Relaxed structures: Au7CuSn8

One point defect at a time was put into Au7CuSn8: Au-on-Sn antisite (site 3 of 4); Au vacancy (site 2 of 4). The perfect cell has 48 atoms. Its lattice was held, and the atoms relaxed.

Au7CuSn8 (P-3m1), relaxed in r2SCAN:
{"group": "P-3m1", "cell": {"a": 4.335, "c": 22.034}, "sites": [["Au", "1a", 0, 0, 0], ["Au", "2c", 0, 0, 0.1274], ["Au", "2c", 0, 0, 0.2549], ["Au", "2c", 0, 0, 0.3829], ["Cu", "1b", 0, 0, 0.5], ["Sn", "2d", "1/3", "2/3", 0.1911], ["Sn", "2d", "1/3", "2/3", 0.4459], ["Sn", "2d", "1/3", "2/3", 0.6816], ["Sn", "2d", "1/3", "2/3", 0.9363]]}

Au7CuSn8 (P-3m1), relaxed in PBEsol:
{"group": "P-3m1", "cell": {"a": 4.313, "c": 21.837}, "sites": [["Au", "1a", 0, 0, 0], ["Au", "2c", 0, 0, 0.1273], ["Au", "2c", 0, 0, 0.2548], ["Au", "2c", 0, 0, 0.3826], ["Cu", "1b", 0, 0, 0.5], ["Sn", "2d", "1/3", "2/3", 0.191], ["Sn", "2d", "1/3", "2/3", 0.4456], ["Sn", "2d", "1/3", "2/3", 0.6817], ["Sn", "2d", "1/3", "2/3", 0.9364]]}

A neutral Au-on-Sn antisite (site 3 of 4) in Au7CuSn8 (P-3m1), 48-atom cell, relaxed in r2SCAN:
{"group": "P31m", "cell": {"a": 7.508, "c": 22.034}, "sites": [["Au", "1a", 0, 0, 0.936], ["Au", "3c", 0, 0.6608, 0.7454], ["Au", "3c", 0, 0.6609, 0.127], ["Au", "3c", 0, 0.6668, 0.383], ["Au", "3c", 0, 0.6683, 0.8728], ["Au", "3c", 0, 0.6688, 0.9996], ["Au", "3c", 0, 0.6694, 0.6174], ["Au", "3c", 0, 0.6698, 0.2548], ["Cu", "3c", 0, 0.666, 0.5], ["Sn", "1a", 0, 0, 0.1884], ["Sn", "1a", 0, 0, 0.4464], ["Sn", "1a", 0, 0, 0.6843], ["Sn", "2b", "1/3", "2/3", 0.1914], ["Sn", "2b", "1/3", "2/3", 0.4462], ["Sn", "2b", "1/3", "2/3", 0.6813], ["Sn", "2b", "1/3", "2/3", 0.936], ["Sn", "3c", 0, 0.3313, 0.8105], ["Sn", "3c", 0, 0.3316, 0.0619], ["Sn", "3c", 0, 0.3334, 0.5542], ["Sn", "3c", 0, 0.3339, 0.3185]]}

A neutral Au-on-Sn antisite (site 3 of 4) in Au7CuSn8 (P-3m1), 48-atom cell, relaxed in PBEsol:
{"group": "P31m", "cell": {"a": 7.471, "c": 21.837}, "sites": [["Au", "1a", 0, 0, 0.9361], ["Au", "3c", 0, 0.6614, 0.7456], ["Au", "3c", 0, 0.6615, 0.1269], ["Au", "3c", 0, 0.6668, 0.3827], ["Au", "3c", 0, 0.6691, 0.6177], ["Au", "3c", 0, 0.6695, 0.8729], ["Au", "3c", 0, 0.6695, 0.2546], ["Au", "3c", 0, 0.6699, 0.9996], ["Cu", "3c", 0, 0.666, 0.5001], ["Sn", "1a", 0, 0, 0.1885], ["Sn", "1a", 0, 0, 0.4461], ["Sn", "1a", 0, 0, 0.6842], ["Sn", "2b", "1/3", "2/3", 0.1913], ["Sn", "2b", "1/3", "2/3", 0.4459], ["Sn", "2b", "1/3", "2/3", 0.6814], ["Sn", "2b", "1/3", "2/3", 0.9361], ["Sn", "3c", 0, 0.3318, 0.8109], ["Sn", "3c", 0, 0.3321, 0.0616], ["Sn", "3c", 0, 0.3335, 0.5545], ["Sn", "3c", 0, 0.3339, 0.3184]]}

A neutral Au vacancy (site 2 of 4) in Au7CuSn8 (P-3m1), 48-atom cell, relaxed in r2SCAN:
{"group": "P31m", "cell": {"a": 7.508, "c": 22.034}, "sites": [["Au", "1a", 0, 0, 0.0013], ["Au", "1a", 0, 0, 0.1298], ["Au", "1a", 0, 0, 0.2611], ["Au", "1a", 0, 0, 0.6144], ["Au", "1a", 0, 0, 0.7435], ["Au", "1a", 0, 0, 0.8724], ["Au", "2b", "1/3", "2/3", 0.0005], ["Au", "2b", "1/3", "2/3", 0.1285], ["Au", "2b", "1/3", "2/3", 0.256], ["Au", "2b", "1/3", "2/3", 0.383], ["Au", "2b", "1/3", "2/3", 0.6165], ["Au", "2b", "1/3", "2/3", 0.7448], ["Au", "2b", "1/3", "2/3", 0.8727], ["Cu", "1a", 0, 0, 0.4944], ["Cu", "2b", "1/3", "2/3", 0.4994], ["Sn", "3c", 0, 0.3202, 0.4426], ["Sn", "3c", 0, 0.3319, 0.1935], ["Sn", "3c", 0, 0.3323, 0.9366], ["Sn", "3c", 0, 0.333, 0.6805], ["Sn", "3c", 0, 0.6651, 0.5513], ["Sn", "3c", 0, 0.667, 0.0651], ["Sn", "3c", 0, 0.6675, 0.8083], ["Sn", "3c", 0, 0.6781, 0.3212]]}

A neutral Au vacancy (site 2 of 4) in Au7CuSn8 (P-3m1), 48-atom cell, relaxed in PBEsol:
{"group": "P31m", "cell": {"a": 7.471, "c": 21.837}, "sites": [["Au", "1a", 0, 0, 0.0011], ["Au", "1a", 0, 0, 0.1295], ["Au", "1a", 0, 0, 0.2605], ["Au", "1a", 0, 0, 0.6147], ["Au", "1a", 0, 0, 0.7438], ["Au", "1a", 0, 0, 0.8725], ["Au", "2b", "1/3", "2/3", 0.0006], ["Au", "2b", "1/3", "2/3", 0.1286], ["Au", "2b", "1/3", "2/3", 0.256], ["Au", "2b", "1/3", "2/3", 0.3827], ["Au", "2b", "1/3", "2/3", 0.6166], ["Au", "2b", "1/3", "2/3", 0.7449], ["Au", "2b", "1/3", "2/3", 0.8727], ["Cu", "1a", 0, 0, 0.4945], ["Cu", "2b", "1/3", "2/3", 0.4993], ["Sn", "3c", 0, 0.3188, 0.4418], ["Sn", "3c", 0, 0.332, 0.1936], ["Sn", "3c", 0, 0.3325, 0.9367], ["Sn", "3c", 0, 0.3329, 0.6804], ["Sn", "3c", 0, 0.6654, 0.5515], ["Sn", "3c", 0, 0.6669, 0.0651], ["Sn", "3c", 0, 0.6672, 0.8084], ["Sn", "3c", 0, 0.6795, 0.3217]]}
